Relaxed structures: W3Mo5N8

One point defect at a time was put into W3Mo5N8: N vacancy (site 3 of 6); W-on-Mo antisite (site 3 of 3). The perfect cell has 32 atoms. Its lattice was held, and the atoms relaxed.

A neutral W-on-Mo antisite (site 3 of 3) in W3Mo5N8 (Cm), 32-atom cell, relaxed in r2SCAN:
32
Lattice="0 -5.7188 0 -5.0131 2.8594 -0.0008 -0.0018 0 -11.2849" pbc="T T T"
W -4.874 -2.859 -11.257
Mo -2.637 -1.359 -11.223
W -4.875 0 -11.243
Mo -2.637 1.359 -11.223
N -0.819 -4.29 -9.923
N -0.819 -1.428 -9.923
N -3.381 -2.859 -9.763
N -3.379 0 -9.685
Mo -2.382 -4.222 -8.402
W -0.137 -2.859 -8.423
Mo -2.382 -1.497 -8.402
W -0.144 0 -8.426
N -4.201 -1.43 -7.099
N -4.201 1.43 -7.099
N -1.638 -2.859 -6.868
N -1.638 0 -6.942
W -4.869 -2.859 -5.594
Mo -2.634 -1.362 -5.581
W -4.883 0 -5.601
Mo -2.634 1.362 -5.581
N -0.827 -4.277 -4.283
N -0.827 -1.442 -4.283
N -3.358 -2.859 -4.131
N -3.376 0 -4.038
Mo -2.375 -4.21 -2.76
W -0.134 -2.859 -2.779
Mo -2.375 -1.509 -2.76
Mo -0.137 0 -2.782
N -4.192 -1.415 -1.45
N -4.192 1.415 -1.45
N -1.652 0 -1.302
N -1.634 -2.859 -1.219

A neutral W-on-Mo antisite (site 3 of 3) in W3Mo5N8 (Cm), 32-atom cell, relaxed in PBE:
32
Lattice="0 -5.7377 0 -4.989 2.8689 0.0006 0.0014 0 -11.3829" pbc="T T T"
W -4.913 -2.869 -11.33
Mo -2.576 -1.364 -11.337
W -4.878 0 -11.335
Mo -2.576 1.364 -11.337
N -0.807 -4.305 -9.975
N -0.807 -1.432 -9.975
N -3.353 -2.869 -9.892
N -3.348 0 -9.791
Mo -2.414 -4.233 -8.491
W -0.105 -2.869 -8.49
Mo -2.414 -1.504 -8.491
W -0.076 0 -8.473
N -4.182 -1.437 -7.126
N -4.182 1.437 -7.126
N -1.637 0 -7.045
N -1.638 -2.869 -6.949
W -4.91 -2.869 -5.615
Mo -2.573 -1.366 -5.643
W -4.885 0 -5.642
Mo -2.573 1.366 -5.643
N -0.816 -4.292 -4.286
N -0.816 -1.445 -4.286
N -3.336 -2.869 -4.205
N -3.347 0 -4.095
Mo -2.407 -4.226 -2.798
W -0.105 -2.869 -2.797
Mo -2.407 -1.512 -2.798
Mo -0.078 0 -2.78
N -4.175 -1.423 -1.432
N -1.653 0 -1.353
N -4.175 1.423 -1.432
N -1.637 -2.869 -1.254
